Relaxed structures: SnO

In a sheet of SnO, every Sn atom was replaced by Mg, Ni or Pb. Each began in the structure of SnO, and the atoms and the in-plane lattice relaxed within its symmetry.

A sheet of NiO, held on the lattice of SnO, spin-polarized, relaxed in PBEsol (VASP):
4
Lattice="3.7819 0 0 0 3.7819 0 0 0 15.324" pbc="T T F"
Ni 1.891 0 7.428
O 0 0 7.662
O 1.891 1.891 7.662
Ni 0 1.891 7.896
